Relaxed structures: Ga4P2AsSb

The amount of Hg in Ga4P2AsSb was varied, by putting it in place of one Ga atom (next to 1 As and 3 P) in cells of 32 and 8 atoms. In each cell the atoms and the lattice relaxed.

Hg substituting for Ga (next to 1 As and 3 P) in Ga4P2AsSb (P3m1), 6.25% Hg, relaxed in PBE (VASP):
{"group": "P3m1", "cell": {"a": 8.089, "c": 13.504}, "sites": [["As", "1a", 0, 0, 0.3051], ["As", "3d", 0.0021, 0.501, 0.3141], ["Ga", "1a", 0, 0, 0.015], ["Ga", "1c", "2/3", "1/3", 0.2539], ["Ga", "1c", "2/3", "1/3", 0.7272], ["Ga", "3d", 0.0061, 0.503, 0.5008], ["Ga", "3d", 0.1662, 0.3324, 0.2482], ["Ga", "3d", 0.1698, 0.3395, 0.7307], ["Ga", "3d", 0.5007, 0.0013, 0.0169], ["Hg", "1a", 0, 0, 0.5001], ["P", "1c", "2/3", "1/3", 0.074], ["P", "1c", "2/3", "1/3", 0.5521], ["P", "3d", 0.1674, 0.3347, 0.0693], ["P", "3d", 0.1728, 0.3456, 0.5579], ["Sb", "1a", 0, 0, 0.8136], ["Sb", "3d", 0.502, 0.0039, 0.8176]]}

Hg substituting for Ga (next to 1 As and 3 P) in Ga4P2AsSb (P3m1), 25% Hg, relaxed in PBE (VASP):
8
Lattice="2.0357 -3.5259 0 -4.0714 0 0 0 0 -13.8281" pbc="T T T"
Sb -2.036 -1.175 -11.346
Ga 0 -2.351 -10.149
P 0 -2.351 -7.838
Hg -2.036 -1.175 -6.877
As -2.036 -1.175 -4.211
Ga 0 -2.351 -3.38
P 0 -2.351 -0.938
Ga -2.036 -1.175 -0.23
